Relaxed structures: In5Al2N3As4

In In5Al2N3As4, every As atom was replaced by P or Sb. Each began in the structure of In5Al2N3As4, and the atoms and the lattice relaxed within its symmetry.

In5Al2N3As4 (R3m), relaxed in PBEsol (VASP):
{"group": "R3m", "cell": {"a": 3.865, "c": 67.541}, "sites": [["Al", "3a", 0, 0, 0.255], ["Al", "3a", 0, 0, 0.8157], ["As", "3a", 0, 0, 0.136], ["As", "3a", 0, 0, 0.291], ["As", "3a", 0, 0, 0.575], ["As", "3a", 0, 0, 0.8521], ["In", "3a", 0, 0, 0.0967], ["In", "3a", 0, 0, 0.3897], ["In", "3a", 0, 0, 0.5365], ["In", "3a", 0, 0, 0.6828], ["In", "3a", 0, 0, 0.9758], ["N", "3a", 0, 0, 0.0075], ["N", "3a", 0, 0, 0.4217], ["N", "3a", 0, 0, 0.7147]]}

In5Al2N3P4 (R3m), relaxed in PBEsol (VASP):
{"group": "R3m", "cell": {"a": 3.789, "c": 65.767}, "sites": [["Al", "3a", 0, 0, 0.1831], ["Al", "3a", 0, 0, 0.7461], ["In", "3a", 0, 0, 0.0268], ["In", "3a", 0, 0, 0.3182], ["In", "3a", 0, 0, 0.4637], ["In", "3a", 0, 0, 0.6097], ["In", "3a", 0, 0, 0.901], ["N", "3a", 0, 0, 0.2854], ["N", "3a", 0, 0, 0.5768], ["N", "3a", 0, 0, 0.9941], ["P", "3a", 0, 0, 0.1472], ["P", "3a", 0, 0, 0.4254], ["P", "3a", 0, 0, 0.7105], ["P", "3a", 0, 0, 0.862]]}

In5Al2N3Sb4 (R3m), relaxed in PBEsol (VASP):
{"group": "R3m", "cell": {"a": 4.029, "c": 71.76}, "sites": [["Al", "3a", 0, 0, 0.2576], ["Al", "3a", 0, 0, 0.8136], ["In", "3a", 0, 0, 0.0917], ["In", "3a", 0, 0, 0.3884], ["In", "3a", 0, 0, 0.5369], ["In", "3a", 0, 0, 0.6848], ["In", "3a", 0, 0, 0.9811], ["N", "3a", 0, 0, 0.0106], ["N", "3a", 0, 0, 0.4185], ["N", "3a", 0, 0, 0.7146], ["Sb", "3a", 0, 0, 0.1318], ["Sb", "3a", 0, 0, 0.2942], ["Sb", "3a", 0, 0, 0.5756], ["Sb", "3a", 0, 0, 0.8507]]}

In5Al2N3P4 (R3m), held on the lattice of In5Al2N3As4, relaxed in r2SCAN (VASP):
{"group": "R3m", "cell": {"a": 3.881, "c": 67.479}, "sites": [["Al", "3a", 0, 0, 0.2539], ["Al", "3a", 0, 0, 0.8173], ["In", "3a", 0, 0, 0.0993], ["In", "3a", 0, 0, 0.3904], ["In", "3a", 0, 0, 0.5362], ["In", "3a", 0, 0, 0.6817], ["In", "3a", 0, 0, 0.9728], ["N", "3a", 0, 0, 0.0053], ["N", "3a", 0, 0, 0.423], ["N", "3a", 0, 0, 0.7142], ["P", "3a", 0, 0, 0.1385], ["P", "3a", 0, 0, 0.2895], ["P", "3a", 0, 0, 0.5748], ["P", "3a", 0, 0, 0.8531]]}

In5Al2N3P4 (R3m), held on the lattice of In5Al2N3As4, relaxed in PBEsol (VASP):
{"group": "R3m", "cell": {"a": 3.865, "c": 67.541}, "sites": [["Al", "3a", 0, 0, 0.1828], ["Al", "3a", 0, 0, 0.746], ["In", "3a", 0, 0, 0.0268], ["In", "3a", 0, 0, 0.3182], ["In", "3a", 0, 0, 0.4637], ["In", "3a", 0, 0, 0.6097], ["In", "3a", 0, 0, 0.901], ["N", "3a", 0, 0, 0.2858], ["N", "3a", 0, 0, 0.5771], ["N", "3a", 0, 0, 0.9946], ["P", "3a", 0, 0, 0.1469], ["P", "3a", 0, 0, 0.4253], ["P", "3a", 0, 0, 0.7104], ["P", "3a", 0, 0, 0.8618]]}
